Relaxed structures: ThAs

In ThAs, a fraction x of the Th atoms was replaced by Sc. Every composition used one cell of 8 atoms with 4 of these sites, and the atoms and the lattice relaxed.

ThAs (Fm-3m), relaxed in r2SCAN (our DFT code):
{"group": "Fm-3m", "cell": {"a": 6.013}, "sites": [["As", "4a", 0, 0, 0], ["Th", "4b", 0, 0, 0.5]]}

ThAs (Fm-3m), relaxed in PBEsol (our DFT code):
{"group": "Fm-3m", "cell": {"a": 5.946}, "sites": [["As", "4a", 0, 0, 0], ["Th", "4b", 0, 0, 0.5]]}

ThAs (Fm-3m), relaxed in rev-vdW-DF2 (VASP):
{"group": "Fm-3m", "cell": {"a": 5.991}, "sites": [["As", "4a", 0, 0, 0], ["Th", "4b", 0, 0, 0.5]]}

ThAs (Fm-3m), relaxed in SCAN (VASP):
{"group": "Fm-3m", "cell": {"a": 5.99}, "sites": [["As", "4a", 0, 0, 0], ["Th", "4b", 0, 0, 0.5]]}

Th3ScAs4 (Pm-3m), relaxed in PBEsol (our DFT code):
{"group": "Pm-3m", "cell": {"a": 5.868}, "sites": [["As", "1a", 0, 0, 0], ["As", "3c", 0, 0.5, 0.5], ["Sc", "1b", 0.5, 0.5, 0.5], ["Th", "3d", 0, 0, 0.5]]}

Th3ScAs4 (Pm-3m), relaxed in SCAN (VASP):
{"group": "Pm-3m", "cell": {"a": 5.913}, "sites": [["As", "1a", 0, 0, 0], ["As", "3c", 0, 0.5, 0.5], ["Sc", "1b", 0.5, 0.5, 0.5], ["Th", "3d", 0, 0, 0.5]]}

ThScAs2 (P4/mmm), relaxed in r2SCAN (our DFT code):
{"group": "P4/mmm", "cell": {"a": 4.126, "c": 5.804}, "sites": [["As", "1a", 0, 0, 0], ["As", "1d", 0.5, 0.5, 0.5], ["Sc", "1c", 0.5, 0.5, 0], ["Th", "1b", 0, 0, 0.5]]}

ThScAs2 (P4/mmm), relaxed in PBEsol (our DFT code):
{"group": "P4/mmm", "cell": {"a": 4.081, "c": 5.741}, "sites": [["As", "1a", 0, 0, 0], ["As", "1d", 0.5, 0.5, 0.5], ["Sc", "1c", 0.5, 0.5, 0], ["Th", "1b", 0, 0, 0.5]]}

ThScAs2 (P4/mmm), relaxed in rev-vdW-DF2 (VASP):
{"group": "P4/mmm", "cell": {"a": 4.112, "c": 5.787}, "sites": [["As", "1a", 0, 0, 0], ["As", "1d", 0.5, 0.5, 0.5], ["Sc", "1c", 0.5, 0.5, 0], ["Th", "1b", 0, 0, 0.5]]}

ThScAs2 (P4/mmm), relaxed in SCAN (VASP):
{"group": "P4/mmm", "cell": {"a": 4.112, "c": 5.784}, "sites": [["As", "1a", 0, 0, 0], ["As", "1d", 0.5, 0.5, 0.5], ["Sc", "1c", 0.5, 0.5, 0], ["Th", "1b", 0, 0, 0.5]]}

ThSc3As4 (Pm-3m), relaxed in PBEsol (our DFT code):
{"group": "Pm-3m", "cell": {"a": 5.619}, "sites": [["As", "1a", 0, 0, 0], ["As", "3c", 0, 0.5, 0.5], ["Sc", "3d", 0, 0, 0.5], ["Th", "1b", 0.5, 0.5, 0.5]]}

ThSc3As4 (Pm-3m), relaxed in SCAN (VASP):
{"group": "Pm-3m", "cell": {"a": 5.67}, "sites": [["As", "1a", 0, 0, 0], ["As", "3c", 0, 0.5, 0.5], ["Sc", "3d", 0, 0, 0.5], ["Th", "1b", 0.5, 0.5, 0.5]]}

ScAs (Fm-3m), relaxed in rev-vdW-DF2 (VASP):
{"group": "Fm-3m", "cell": {"a": 5.454}, "sites": [["As", "4a", 0, 0, 0], ["Sc", "4b", 0, 0, 0.5]]}
